Relaxed structures: NiCu

A uniaxial stress strained NiCu along [1-100]. Positive strain is tensile. Indices refer to the conventional cell of the ordered crystal (R-3m). On the cubic axes of the simpler crystal in which Ni and Cu aren't told apart, [1-100] is of the type <211>. The atoms and the rest of the lattice relaxed, so that the only stress is the imposed one.

NiCu (R-3m), -0.8% uniaxial strain along [1-100], relaxed in LDA (Quantum ESPRESSO) (doubtful):
{"group": "C2/m", "cell": {"a": 4.194, "b": 2.45, "c": 4.25, "beta": 108.83}, "sites": [["Cu", "2a", 0, 0, 0], ["Ni", "2d", 0, 0.5, 0.5]]}

NiCu (R-3m), -1.6% uniaxial strain along [1-100], relaxed in LDA (Quantum ESPRESSO) (doubtful):
{"group": "C2/m", "cell": {"a": 4.16, "b": 2.46, "c": 4.242, "beta": 108.28}, "sites": [["Cu", "2a", 0, 0, 0], ["Ni", "2d", 0, 0.5, 0.5]]}

NiCu (R-3m), -2.4% uniaxial strain along [1-100], relaxed in LDA (Quantum ESPRESSO) (doubtful):
{"group": "C2/m", "cell": {"a": 4.126, "b": 2.472, "c": 4.232, "beta": 107.67}, "sites": [["Cu", "2a", 0, 0, 0], ["Ni", "2d", 0, 0.5, 0.5]]}

NiCu (R-3m), -2.4% uniaxial strain along [1-100], other dimensions held, relaxed in LDA (Quantum ESPRESSO) (doubtful):
{"group": "C2/m", "cell": {"a": 4.127, "b": 2.441, "c": 4.245, "beta": 108.91}, "sites": [["Cu", "2a", 0, 0, 0], ["Ni", "2d", 0, 0.5, 0.5]]}
